Relaxed structures: Sn3S2Se4

A uniaxial stress strained Sn3S2Se4 along [1-100]. Positive strain is tensile. The atoms and the rest of the lattice relaxed, so that the only stress is the imposed one.

Sn3S2Se4 (P3m1), relaxed in r2SCAN+D3(BJ) (VASP):
{"group": "P3m1", "cell": {"a": 3.771, "c": 18.385}, "sites": [["S", "1b", "1/3", "2/3", 0.5868], ["S", "1b", "1/3", "2/3", 0.9156], ["Se", "1b", "1/3", "2/3", 0.2496], ["Se", "1c", "2/3", "1/3", 0.0797], ["Se", "1c", "2/3", "1/3", 0.4227], ["Se", "1c", "2/3", "1/3", 0.7509], ["Sn", "1a", 0, 0, 0.3363], ["Sn", "1a", 0, 0, 0.6648], ["Sn", "1a", 0, 0, 0.9936]]}

Sn3S2Se4 (P3m1), -0.75% uniaxial strain along [1-100], relaxed in r2SCAN+D3(BJ) (VASP):
{"group": "Cm", "cell": {"a": 6.482, "b": 3.778, "c": 18.424, "beta": 90.07}, "sites": [["S", "2a", 0.3331, 0, 0.5868], ["S", "2a", 0.3331, 0, 0.9156], ["Se", "2a", 0.1665, 0.5, 0.4227], ["Se", "2a", 0.1667, 0.5, 0.7509], ["Se", "2a", 0.1667, 0.5, 0.0798], ["Se", "2a", 0.3335, 0, 0.2495], ["Sn", "2a", 0, 0, 0.3363], ["Sn", "2a", 0.0001, 0, 0.6649], ["Sn", "2a", 0.0001, 0, 0.9936]]}

Sn3S2Se4 (P3m1), -0.75% uniaxial strain along [1-100], relaxed in PBE+D3(BJ) (VASP):
{"group": "Cm", "cell": {"a": 6.504, "b": 3.79, "c": 17.874, "beta": 90.09}, "sites": [["S", "2a", 0.333, 0, 0.5833], ["S", "2a", 0.3333, 0, 0.9122], ["Se", "2a", 0.1665, 0.5, 0.4264], ["Se", "2a", 0.1666, 0.5, 0.7545], ["Se", "2a", 0.1668, 0.5, 0.0835], ["Se", "2a", 0.3335, 0, 0.2456], ["Sn", "2a", 0, 0, 0.3363], ["Sn", "2a", 0, 0, 0.6647], ["Sn", "2a", 0.0003, 0, 0.9936]]}

Sn3S2Se4 (P3m1), +0.75% uniaxial strain along [1-100], relaxed in r2SCAN+D3(BJ) (VASP):
{"group": "Cm", "cell": {"a": 6.58, "b": 3.764, "c": 18.344, "beta": 90.04}, "sites": [["S", "2a", 0.1662, 0.5, 0.5868], ["S", "2a", 0.1667, 0.5, 0.9155], ["Se", "2a", 0.1668, 0.5, 0.2496], ["Se", "2a", 0.3331, 0, 0.7509], ["Se", "2a", 0.3331, 0, 0.4227], ["Se", "2a", 0.3337, 0, 0.0797], ["Sn", "2a", 0.0005, 0, 0.9936], ["Sn", "2a", 0.4999, 0.5, 0.6649], ["Sn", "2a", 0.5, 0.5, 0.3363]]}

Sn3S2Se4 (P3m1), +0.75% uniaxial strain along [1-100], relaxed in PBE+D3(BJ) (VASP):
{"group": "Cm", "cell": {"a": 6.602, "b": 3.777, "c": 17.767, "beta": 90.06}, "sites": [["S", "2a", 0.1663, 0.5, 0.5832], ["S", "2a", 0.1667, 0.5, 0.912], ["Se", "2a", 0.1668, 0.5, 0.2456], ["Se", "2a", 0.3331, 0, 0.4266], ["Se", "2a", 0.3332, 0, 0.7546], ["Se", "2a", 0.3335, 0, 0.0836], ["Sn", "2a", 0, 0, 0.6647], ["Sn", "2a", 0.0003, 0, 0.9935], ["Sn", "2a", 0.5, 0.5, 0.3363]]}

Sn3S2Se4 (P3m1), +1.5% uniaxial strain along [1-100], relaxed in r2SCAN+D3(BJ) (VASP):
{"group": "Cm", "cell": {"a": 6.629, "b": 3.758, "c": 18.294, "beta": 90.04}, "sites": [["S", "2a", 0.1659, 0.5, 0.5868], ["S", "2a", 0.1666, 0.5, 0.9155], ["Se", "2a", 0.1671, 0.5, 0.2496], ["Se", "2a", 0.333, 0, 0.4228], ["Se", "2a", 0.333, 0, 0.7509], ["Se", "2a", 0.3336, 0, 0.0797], ["Sn", "2a", 0, 0, 0.6648], ["Sn", "2a", 0.0001, 0, 0.3364], ["Sn", "2a", 0.0006, 0, 0.9936]]}

Sn3S2Se4 (P3m1), +1.5% uniaxial strain along [1-100], relaxed in PBE+D3(BJ) (VASP):
{"group": "Cm", "cell": {"a": 6.651, "b": 3.772, "c": 17.706, "beta": 90.12}, "sites": [["S", "2a", 0.1659, 0.5, 0.5831], ["S", "2a", 0.1667, 0.5, 0.9119], ["Se", "2a", 0.167, 0.5, 0.2455], ["Se", "2a", 0.3329, 0, 0.4267], ["Se", "2a", 0.3331, 0, 0.7546], ["Se", "2a", 0.3338, 0, 0.0836], ["Sn", "2a", 0, 0, 0.6647], ["Sn", "2a", 0.0007, 0, 0.9934], ["Sn", "2a", 0.5, 0.5, 0.3364]]}

Sn3S2Se4 (P3m1), +1.5% uniaxial strain along [1-100], other dimensions held, relaxed in r2SCAN+D3(BJ) (VASP):
{"group": "Cm", "cell": {"a": 6.629, "b": 3.771, "c": 18.386, "beta": 90.0}, "sites": [["S", "2a", 0.1657, 0.5, 0.4128], ["S", "2a", 0.167, 0.5, 0.084], ["Se", "2a", 0.1673, 0.5, 0.7499], ["Se", "2a", 0.3324, 0, 0.2496], ["Se", "2a", 0.333, 0, 0.5776], ["Se", "2a", 0.3338, 0, 0.9208], ["Sn", "2a", 0.0002, 0, 0.6636], ["Sn", "2a", 0.0009, 0, 0.0064], ["Sn", "2a", 0.4995, 0.5, 0.3352]]}

Sn3S2Se4 (P3m1), +1.5% uniaxial strain along [1-100], other dimensions held, relaxed in PBE+D3(BJ) (VASP):
{"group": "Cm", "cell": {"a": 6.651, "b": 3.783, "c": 17.823, "beta": 90.0}, "sites": [["S", "2a", 0.1664, 0.5, 0.4163], ["S", "2a", 0.1668, 0.5, 0.0874], ["Se", "2a", 0.1673, 0.5, 0.7539], ["Se", "2a", 0.3327, 0, 0.5739], ["Se", "2a", 0.3329, 0, 0.246], ["Se", "2a", 0.3333, 0, 0.9169], ["Sn", "2a", 0, 0, 0.6637], ["Sn", "2a", 0.0001, 0, 0.3353], ["Sn", "2a", 0.0005, 0, 0.0065]]}
